Relaxed structures: La2RuZn3

One point defect at a time was put into La2RuZn3: La vacancy; Zn-on-La antisite. The perfect cell has 24 atoms. Its lattice was held, and the atoms relaxed.

A neutral La vacancy in La2RuZn3 (R-3m), 24-atom cell, relaxed in r2SCAN (VASP):
{"group": "R3m", "cell": {"a": 10.832, "c": 14.034}, "sites": [["La", "3a", 0, 0, 0.6186], ["La", "9b", 0.0019, 0.501, 0.3692], ["La", "9b", 0.2026, 0.4053, 0.9748], ["Ru", "3a", 0, 0, 0.996], ["Ru", "9b", 0.169, 0.3381, 0.3337], ["Zn", "9b", 0.0859, 0.1719, 0.1469], ["Zn", "9b", 0.1612, 0.0806, 0.8386], ["Zn", "18c", 0.0063, 0.2594, 0.5045]]}

A neutral La vacancy in La2RuZn3 (R-3m), 24-atom cell, relaxed in PBEsol (VASP):
{"group": "R3m", "cell": {"a": 10.695, "c": 13.872}, "sites": [["La", "3a", 0, 0, 0.6215], ["La", "9b", 0.0022, 0.5011, 0.3687], ["La", "9b", 0.2015, 0.4029, 0.9742], ["Ru", "3a", 0, 0, 0.9953], ["Ru", "9b", 0.1685, 0.3371, 0.334], ["Zn", "9b", 0.0854, 0.1708, 0.1475], ["Zn", "9b", 0.1626, 0.0813, 0.8381], ["Zn", "18c", 0.005, 0.2576, 0.5045]]}

A neutral Zn-on-La antisite in La2RuZn3 (R-3m), 24-atom cell, relaxed in r2SCAN (VASP):
{"group": "R3m", "cell": {"a": 10.832, "c": 14.034}, "sites": [["La", "3a", 0, 0, 0.6294], ["La", "9b", 0.0057, 0.5028, 0.3676], ["La", "9b", 0.1825, 0.3649, 0.9635], ["Ru", "3a", 0, 0, 0.0042], ["Ru", "9b", 0.014, 0.507, 0.9974], ["Zn", "3a", 0, 0, 0.3975], ["Zn", "9b", 0.0858, 0.1716, 0.1572], ["Zn", "9b", 0.1629, 0.0815, 0.8388], ["Zn", "18c", 0.0035, 0.2489, 0.4992]]}

A neutral Zn-on-La antisite in La2RuZn3 (R-3m), 24-atom cell, relaxed in PBEsol (VASP):
{"group": "R3m", "cell": {"a": 10.695, "c": 13.872}, "sites": [["La", "3a", 0, 0, 0.6301], ["La", "9b", 0.0044, 0.5022, 0.3673], ["La", "9b", 0.1796, 0.3593, 0.9639], ["Ru", "3a", 0, 0, 0.0029], ["Ru", "9b", 0.0142, 0.5071, 0.9981], ["Zn", "3a", 0, 0, 0.3924], ["Zn", "9b", 0.0847, 0.1693, 0.1594], ["Zn", "9b", 0.1645, 0.0823, 0.8368], ["Zn", "18c", 0.0022, 0.2483, 0.4996]]}
